Relaxed structures: LiPN2

Hydrostatic pressure was applied to LiPN2. The atoms and the lattice relaxed at each pressure.

LiPN2 (I-42d), relaxed in r2SCAN (VASP):
{"group": "I-42d", "cell": {"a": 4.517, "c": 7.239}, "sites": [["Li", "4b", 0, 0, 0.5], ["N", "8d", 0.1681, 0.25, 0.125], ["P", "4a", 0, 0, 0]]}

LiPN2 (I-42d), at 5 GPa, relaxed in PBEsol (VASP):
{"group": "I-42d", "cell": {"a": 4.476, "c": 7.183}, "sites": [["Li", "4b", 0, 0, 0.5], ["N", "8d", 0.1752, 0.25, 0.125], ["P", "4a", 0, 0, 0]]}

LiPN2 (I-42d), at 5 GPa, relaxed in r2SCAN (VASP):
{"group": "I-42d", "cell": {"a": 4.456, "c": 7.194}, "sites": [["Li", "4b", 0, 0, 0.5], ["N", "8d", 0.1734, 0.25, 0.125], ["P", "4a", 0, 0, 0]]}

LiPN2 (I-42d), at 10 GPa, relaxed in PBEsol (VASP):
{"group": "I-42d", "cell": {"a": 4.428, "c": 7.125}, "sites": [["Li", "4b", 0, 0, 0.5], ["N", "8d", 0.1795, 0.25, 0.125], ["P", "4a", 0, 0, 0]]}

LiPN2 (I-42d), at 10 GPa, relaxed in r2SCAN (VASP):
{"group": "I-42d", "cell": {"a": 4.413, "c": 7.142}, "sites": [["Li", "4b", 0, 0, 0.5], ["N", "8d", 0.1771, 0.25, 0.125], ["P", "4a", 0, 0, 0]]}

LiPN2 (I-42d), at 15 GPa, relaxed in PBEsol (VASP):
{"group": "I-42d", "cell": {"a": 4.386, "c": 7.07}, "sites": [["Li", "4b", 0, 0, 0.5], ["N", "8d", 0.1832, 0.25, 0.125], ["P", "4a", 0, 0, 0]]}

LiPN2 (I-42d), at 15 GPa, relaxed in r2SCAN (VASP):
{"group": "I-42d", "cell": {"a": 4.376, "c": 7.087}, "sites": [["Li", "4b", 0, 0, 0.5], ["N", "8d", 0.1804, 0.25, 0.125], ["P", "4a", 0, 0, 0]]}

LiPN2 (I-42d), at 20 GPa, relaxed in PBEsol (VASP):
{"group": "I-42d", "cell": {"a": 4.349, "c": 7.016}, "sites": [["Li", "4b", 0, 0, 0.5], ["N", "8d", 0.1866, 0.25, 0.125], ["P", "4a", 0, 0, 0]]}

LiPN2 (I-42d), at 20 GPa, relaxed in r2SCAN (VASP):
{"group": "I-42d", "cell": {"a": 4.345, "c": 7.031}, "sites": [["Li", "4b", 0, 0, 0.5], ["N", "8d", 0.1832, 0.25, 0.125], ["P", "4a", 0, 0, 0]]}
